Relaxed structures: RbCu4S3

In RbCu4S3, one S atom in 12 (8-fold site) was replaced by P, Se or Te. All runs used one cell of 32 atoms, in which the atoms and the lattice relaxed.

P substituting for S (8-fold site) in RbCu4S3 (P4/mmm), 1 in 12, relaxed in PBEsol (VASP):
{"group": "I4/mmm", "cell": {"a": 7.734, "c": 18.529}, "sites": [["Cu", "16n", 0, 0.2442, 0.073], ["Cu", "16n", 0, 0.249, 0.4213], ["P", "2a", 0, 0, 0], ["Rb", "4d", 0, 0.5, 0.25], ["Rb", "4e", 0, 0, 0.2496], ["S", "2b", 0, 0, 0.5], ["S", "4c", 0, 0.5, 0], ["S", "16m", 0.2481, 0.2481, 0.1421]]}

Se substituting for S (8-fold site) in RbCu4S3 (P4/mmm), 1 in 12, relaxed in PBEsol (VASP):
{"group": "I4/mmm", "cell": {"a": 7.703, "c": 18.89}, "sites": [["Cu", "16n", 0, 0.2492, 0.4227], ["Cu", "16n", 0, 0.26, 0.0813], ["Rb", "4d", 0, 0.5, 0.25], ["Rb", "4e", 0, 0, 0.2492], ["S", "2b", 0, 0, 0.5], ["S", "4c", 0, 0.5, 0], ["S", "16m", 0.2483, 0.2483, 0.3561], ["Se", "2a", 0, 0, 0]]}

Te substituting for S (8-fold site) in RbCu4S3 (P4/mmm), 1 in 12, relaxed in PBEsol (VASP):
{"group": "I4/mmm", "cell": {"a": 7.724, "c": 19.083}, "sites": [["Cu", "16n", 0, 0.2478, 0.4231], ["Cu", "16n", 0, 0.2697, 0.0854], ["Rb", "4d", 0, 0.5, 0.25], ["Rb", "4e", 0, 0, 0.2482], ["S", "2b", 0, 0, 0.5], ["S", "4c", 0, 0.5, 0], ["S", "16m", 0.246, 0.246, 0.3553], ["Te", "2a", 0, 0, 0]]}
